Relaxed structures: WMo3S8

The amount of Re in WMo3S8 was varied, by putting it in place of one Mo atom (site 1 of 2) in cells of 36 and 24 atoms. In each cell the atoms and the lattice relaxed.

Re substituting for Mo (site 1 of 2) in WMo3S8 (P-6m2), 11.1% Re, spin-polarized, relaxed in PBE+D3(BJ) (VASP):
{"group": "P31m", "cell": {"a": 5.45, "c": 24.112}, "sites": [["Mo", "1a", 0, 0, 0.7496], ["Mo", "2b", "1/3", "2/3", 0.2505], ["Mo", "2b", "1/3", "2/3", 0.7496], ["Mo", "3c", 0, 0.3334, 0.4994], ["Re", "1a", 0, 0, 0.2504], ["S", "1a", 0, 0, 0.0659], ["S", "1a", 0, 0, 0.4344], ["S", "1a", 0, 0, 0.5644], ["S", "1a", 0, 0, 0.935], ["S", "2b", "1/3", "2/3", 0.066], ["S", "2b", "1/3", "2/3", 0.4344], ["S", "2b", "1/3", "2/3", 0.5644], ["S", "2b", "1/3", "2/3", 0.935], ["S", "3c", 0, 0.3306, 0.3154], ["S", "3c", 0, 0.3306, 0.1856], ["S", "3c", 0, 0.3333, 0.6847], ["S", "3c", 0, 0.3333, 0.8146], ["W", "3c", 0, 0.3334, 0.0005]]}
